Relaxed structures: Nb2Pt3

In Nb2Pt3, every Pt atom was replaced by Ni, Pd or Ir. Each began in the structure of Nb2Pt3, and the atoms and the lattice relaxed within its symmetry.

Nb2Pt3 (Immm), relaxed in AM05 (VASP):
{"group": "Immm", "cell": {"a": 2.781, "b": 4.002, "c": 14.14}, "sites": [["Nb", "4i", 0, 0, 0.3938], ["Pt", "2a", 0, 0, 0], ["Pt", "4i", 0, 0, 0.198]]}

Nb2Pt3 (Immm), relaxed in mBEEF (VASP):
{"group": "Immm", "cell": {"a": 2.763, "b": 3.984, "c": 14.101}, "sites": [["Nb", "4i", 0, 0, 0.3933], ["Pt", "2a", 0, 0, 0], ["Pt", "4i", 0, 0, 0.1979]]}

Nb2Pt3 (Immm), relaxed in HSE06 (our DFT code):
{"group": "Immm", "cell": {"a": 2.783, "b": 4.004, "c": 14.242}, "sites": [["Nb", "4i", 0, 0, 0.393], ["Pt", "2a", 0, 0, 0], ["Pt", "4i", 0, 0, 0.1976]]}

Nb2Pt3 (Immm), relaxed in LDA (SIESTA):
{"group": "Immm", "cell": {"a": 2.767, "b": 3.981, "c": 14.068}, "sites": [["Nb", "4i", 0, 0, 0.3939], ["Pt", "2a", 0, 0, 0], ["Pt", "4i", 0, 0, 0.1978]]}

Nb2Ni3 (Immm), relaxed in PBEsol (our DFT code):
{"group": "Immm", "cell": {"a": 2.664, "b": 3.65, "c": 13.511}, "sites": [["Nb", "4i", 0, 0, 0.3924], ["Ni", "2a", 0, 0, 0], ["Ni", "4i", 0, 0, 0.2047]]}

Nb2Pd3 (Immm), relaxed in PBEsol (our DFT code):
{"group": "Immm", "cell": {"a": 2.773, "b": 3.976, "c": 14.071}, "sites": [["Nb", "4i", 0, 0, 0.3944], ["Pd", "2a", 0, 0, 0], ["Pd", "4i", 0, 0, 0.1994]]}

Nb2Ir3 (Immm), relaxed in PBEsol (our DFT code):
{"group": "Immm", "cell": {"a": 2.803, "b": 3.842, "c": 14.232}, "sites": [["Ir", "2a", 0, 0, 0], ["Ir", "4i", 0, 0, 0.1996], ["Nb", "4i", 0, 0, 0.3945]]}

Nb2Ir3 (Immm), relaxed in AM05 (VASP):
{"group": "Immm", "cell": {"a": 2.803, "b": 3.849, "c": 14.225}, "sites": [["Ir", "2a", 0, 0, 0], ["Ir", "4i", 0, 0, 0.2001], ["Nb", "4i", 0, 0, 0.3946]]}

Nb2Ir3 (Immm), relaxed in mBEEF (VASP):
{"group": "Immm", "cell": {"a": 2.782, "b": 3.818, "c": 14.191}, "sites": [["Ir", "2a", 0, 0, 0], ["Ir", "4i", 0, 0, 0.2008], ["Nb", "4i", 0, 0, 0.3943]]}

Nb2Ir3 (Immm), relaxed in HSE06 (our DFT code):
{"group": "Immm", "cell": {"a": 2.833, "b": 3.783, "c": 14.403}, "sites": [["Ir", "2a", 0, 0, 0], ["Ir", "4i", 0, 0, 0.1975], ["Nb", "4i", 0, 0, 0.3931]]}

Nb2Ir3 (Immm), relaxed in LDA (SIESTA):
{"group": "Immm", "cell": {"a": 2.791, "b": 3.822, "c": 14.158}, "sites": [["Ir", "2a", 0, 0, 0], ["Ir", "4i", 0, 0, 0.1996], ["Nb", "4i", 0, 0, 0.3946]]}

Nb2Ni3 (Immm), held on the lattice of Nb2Pt3, relaxed in r2SCAN (our DFT code):
{"group": "Immm", "cell": {"a": 2.798, "b": 4.014, "c": 14.292}, "sites": [["Nb", "4i", 0, 0, 0.3897], ["Ni", "2a", 0, 0, 0], ["Ni", "4i", 0, 0, 0.2039]]}

Nb2Ni3 (Immm), held on the lattice of Nb2Pt3, relaxed in PBEsol (our DFT code):
{"group": "Immm", "cell": {"a": 2.782, "b": 3.999, "c": 14.157}, "sites": [["Nb", "4i", 0, 0, 0.3902], ["Ni", "2a", 0, 0, 0], ["Ni", "4i", 0, 0, 0.2033]]}
